Relaxed structures: Nb5Se4

The amount of Pt in Nb5Se4 was varied, by putting it in place of one Nb atom (12-fold site) in cells of 27, 18 and 9 atoms. In each cell the atoms and the lattice relaxed.

Nb5Se4 (I4/m), relaxed in r2SCAN+D3(BJ)-ATM:
{"group": "I4/m", "cell": {"a": 9.899, "c": 3.438}, "sites": [["Nb", "2a", 0, 0, 0], ["Nb", "8h", 0.1271, 0.1952, 0.5], ["Se", "8h", 0.0581, 0.7182, 0]]}

Pt substituting for Nb (12-fold site) in Nb5Se4 (I4/m), 6.67% Pt, relaxed in r2SCAN:
{"group": "I4/m", "cell": {"a": 10.002, "c": 10.158}, "sites": [["Nb", "4e", 0, 0, 0.3216], ["Nb", "8h", 0.1234, 0.1923, 0.5], ["Nb", "16i", 0.1311, 0.1947, 0.1522], ["Pt", "2a", 0, 0, 0], ["Se", "8h", 0.0607, 0.6959, 0], ["Se", "16i", 0.061, 0.7257, 0.3288]]}

Pt substituting for Nb (12-fold site) in Nb5Se4 (I4/m), 6.67% Pt, relaxed in PBEsol:
{"group": "I4/m", "cell": {"a": 9.919, "c": 10.003}, "sites": [["Nb", "4e", 0, 0, 0.3225], ["Nb", "8h", 0.1232, 0.193, 0.5], ["Nb", "16i", 0.1304, 0.1956, 0.1544], ["Pt", "2a", 0, 0, 0], ["Se", "8h", 0.0604, 0.6966, 0], ["Se", "16i", 0.0602, 0.7239, 0.3291]]}

Pt substituting for Nb (12-fold site) in Nb5Se4 (I4/m), 6.67% Pt, relaxed in r2SCAN+D3(BJ)-ATM:
{"group": "I4/m", "cell": {"a": 9.958, "c": 10.11}, "sites": [["Nb", "4e", 0, 0, 0.3217], ["Nb", "8h", 0.1243, 0.1925, 0.5], ["Nb", "16i", 0.1317, 0.1951, 0.1526], ["Pt", "2a", 0, 0, 0], ["Se", "8h", 0.0595, 0.6949, 0], ["Se", "16i", 0.0599, 0.7247, 0.3287]]}

Pt substituting for Nb (12-fold site) in Nb5Se4 (I4/m), 6.67% Pt, relaxed in HSE06:
{"group": "I4/m", "cell": {"a": 9.942, "c": 10.057}, "sites": [["Nb", "4e", 0, 0, 0.3231], ["Nb", "8h", 0.1235, 0.1939, 0.5], ["Nb", "16i", 0.1305, 0.1962, 0.1551], ["Pt", "2a", 0, 0, 0], ["Se", "8h", 0.0615, 0.6995, 0], ["Se", "16i", 0.0608, 0.7245, 0.3298]]}

Pt substituting for Nb (12-fold site) in Nb5Se4 (I4/m), 6.67% Pt, relaxed in HISS:
{"group": "I4/m", "cell": {"a": 9.908, "c": 10.042}, "sites": [["Nb", "4e", 0, 0, 0.3234], ["Nb", "8h", 0.1246, 0.1943, 0.5], ["Nb", "16i", 0.1312, 0.1965, 0.1556], ["Pt", "2a", 0, 0, 0], ["Se", "8h", 0.0608, 0.6997, 0], ["Se", "16i", 0.0599, 0.7242, 0.33]]}

Pt substituting for Nb (12-fold site) in Nb5Se4 (I4/m), 10% Pt, relaxed in r2SCAN:
18
Lattice="-0.0138 0.0039 6.7059 5.0267 -5.0293 -1.6892 5.0241 5.0247 -1.6835" pbc="T T T"
Nb 8.107 1.245 -1.838
Se 5.672 2.01 -1.702
Nb 6.315 -3.065 -0.161
Nb 3.764 3.091 -0.151
Se 7.331 -0.626 -0.011
Pt 0 0 0
Se 3.021 0.647 0.025
Nb 1.961 -1.296 1.533
Se 4.397 -2.315 1.654
Se 5.64 2.315 1.679
Nb 8.076 1.296 1.8
Se 7.016 -0.647 3.308
Se 2.706 0.625 3.344
Nb -0.007 0.002 3.353
Nb 6.273 -3.092 3.484
Nb 3.722 3.064 3.494
Se 4.365 -2.01 5.035
Nb 1.93 -1.246 5.171

Pt substituting for Nb (12-fold site) in Nb5Se4 (I4/m), 10% Pt, relaxed in PBEsol:
18
Lattice="-0.0129 0.0028 6.6063 4.984 -4.986 -1.6628 4.9799 4.9805 -1.6587" pbc="T T T"
Nb 8.032 1.235 -1.79
Se 5.612 1.988 -1.677
Nb 6.264 -3.028 -0.137
Nb 3.731 3.058 -0.129
Se 7.25 -0.607 -0.007
Pt 0 0 0
Se 2.993 0.631 0.024
Nb 1.952 -1.293 1.529
Se 4.374 -2.276 1.631
Se 5.577 2.273 1.654
Nb 7.999 1.291 1.755
Se 6.958 -0.634 3.26
Nb -0.006 0.001 3.303
Se 2.701 0.604 3.292
Nb 6.22 -3.061 3.414
Nb 3.687 3.026 3.422
Se 4.339 -1.991 4.962
Nb 1.919 -1.238 5.075

Pt substituting for Nb (12-fold site) in Nb5Se4 (I4/m), 10% Pt, relaxed in r2SCAN+D3(BJ)-ATM:
18
Lattice="-0.0142 0.003 6.6767 5.0054 -5.0077 -1.6816 5.0024 5.0032 -1.6772" pbc="T T T"
Nb 8.071 1.246 -1.825
Se 5.638 1.992 -1.695
Nb 6.294 -3.047 -0.155
Nb 3.74 3.077 -0.145
Se 7.287 -0.613 -0.009
Pt 0 0 0
Se 3.016 0.634 0.027
Nb 1.955 -1.299 1.532
Se 4.388 -2.293 1.647
Se 5.605 2.292 1.671
Nb 8.038 1.297 1.786
Se 6.977 -0.635 3.291
Nb -0.007 0.001 3.338
Se 2.706 0.612 3.327
Nb 6.253 -3.079 3.463
Nb 3.699 3.046 3.472
Se 4.356 -1.994 5.013
Nb 1.923 -1.248 5.143

Pt substituting for Nb (12-fold site) in Nb5Se4 (I4/m), 10% Pt, relaxed in HSE06:
18
Lattice="-0.0093 0.0039 6.6501 4.9909 -4.9986 -1.672 4.987 4.9927 -1.6662" pbc="T T T"
Nb 8.036 1.239 -1.796
Se 5.63 2.014 -1.685
Nb 6.279 -3.034 -0.143
Nb 3.736 3.058 -0.13
Se 7.269 -0.616 -0.002
Pt 0 0 0
Se 2.982 0.641 0.02
Nb 1.962 -1.296 1.535
Se 4.376 -2.29 1.644
Se 5.592 2.288 1.668
Nb 8.007 1.294 1.777
Se 6.986 -0.643 3.292
Nb -0.005 0.002 3.325
Se 2.7 0.614 3.314
Nb 6.233 -3.06 3.442
Nb 3.69 3.032 3.455
Se 4.338 -2.016 4.997
Nb 1.933 -1.241 5.108

Pt substituting for Nb (12-fold site) in Nb5Se4 (I4/m), 10% Pt, relaxed in HISS:
18
Lattice="-0.0077 0.0047 6.6433 4.9733 -4.9788 -1.6697 4.9712 4.9743 -1.6627" pbc="T T T"
Nb 8.007 1.243 -1.789
Se 5.609 2.007 -1.681
Nb 6.262 -3.018 -0.145
Nb 3.718 3.043 -0.128
Se 7.244 -0.61 0.001
Pt 0 0 0
Se 2.972 0.634 0.019
Nb 1.958 -1.294 1.535
Se 4.367 -2.277 1.642
Se 5.57 2.277 1.669
Nb 7.979 1.295 1.776
Se 6.965 -0.634 3.292
Nb -0.004 0.002 3.322
Se 2.693 0.61 3.31
Nb 6.219 -3.043 3.439
Nb 3.674 3.018 3.455
Se 4.328 -2.006 4.991
Nb 1.93 -1.243 5.1

Pt substituting for Nb (12-fold site) in Nb5Se4 (I4/m), 20% Pt, relaxed in r2SCAN:
{"group": "I4/m", "cell": {"a": 10.108, "c": 3.278}, "sites": [["Nb", "8h", 0.1254, 0.193, 0.5], ["Pt", "2a", 0, 0, 0], ["Se", "8h", 0.0683, 0.7102, 0]]}

Pt substituting for Nb (12-fold site) in Nb5Se4 (I4/m), 20% Pt, relaxed in PBEsol:
{"group": "I4/m", "cell": {"a": 10.034, "c": 3.227}, "sites": [["Nb", "8h", 0.1252, 0.1936, 0.5], ["Pt", "2a", 0, 0, 0], ["Se", "8h", 0.0672, 0.7093, 0]]}

Pt substituting for Nb (12-fold site) in Nb5Se4 (I4/m), 20% Pt, relaxed in r2SCAN+D3(BJ)-ATM:
{"group": "I4/m", "cell": {"a": 10.064, "c": 3.265}, "sites": [["Nb", "8h", 0.1259, 0.1934, 0.5], ["Pt", "2a", 0, 0, 0], ["Se", "8h", 0.0671, 0.7093, 0]]}

Pt substituting for Nb (12-fold site) in Nb5Se4 (I4/m), 20% Pt, relaxed in HSE06:
{"group": "I4/m", "cell": {"a": 10.032, "c": 3.257}, "sites": [["Nb", "8h", 0.1266, 0.195, 0.5], ["Pt", "2a", 0, 0, 0], ["Se", "8h", 0.0666, 0.711, 0]]}

Pt substituting for Nb (12-fold site) in Nb5Se4 (I4/m), 20% Pt, relaxed in HISS:
{"group": "I4/m", "cell": {"a": 9.96, "c": 3.274}, "sites": [["Nb", "8h", 0.1291, 0.1954, 0.5], ["Pt", "2a", 0, 0, 0], ["Se", "8h", 0.0646, 0.7108, 0]]}
